Zn2PbSn (Pm)

Zn2PbSn was built from Zn2PbBi (Cm; itself made from Pd2PbBi by substitution) by replacing Bi by Sn.

The geometry is from PBE (VASP, 450 eV cutoff) under symmetry constraints.

Computing times, on virtual CPUs of a shared server
Method | k-points | One run
PBE (VASP) | 10×9×7 | 2.2 min on 1 CPU
One run is the wall time to compute the 4-atom cell from scratch, at fixed geometry with those k-points, plus any analysis of its bands, orbitals and charges, which differs between methods.

The density of states is a broadened average over interpolated bands, and can be 20% or more from the value at the Fermi level itself. The Fermi velocity is from interpolated bands, which at times puts it 10 to 20% too low.

The crystal is monoclinic (Pm). Its primitive cell in extended XYZ format, in Å:
4
Lattice="-1.5119 0 -3.8805 0 4.1761 0 5.678 0 -0.0804" pbc="T T T"
Zn 2.294 0 -2.164
Zn 3.79 2.088 -2.764
Pb -0.399 0 -1.037
Sn 0.878 2.088 -3.832

The machine-learned potential MACE-MPA-0 relaxes the crystal into a higher symmetry, or very nearly so. In PBE it is unstable against its elements.

Formation energy (eV/atom): PBE gives 0.091
Volume per atom (Å³): PBE gives 23.13
Density of states at E_F (states/eV per atom): PBE gives 0.40
Mean Fermi velocity (10⁵ m/s): PBE gives 11.1

It has no band gap in PBE, and the states at the Fermi level are mainly Sn p, Zn p and Pb p.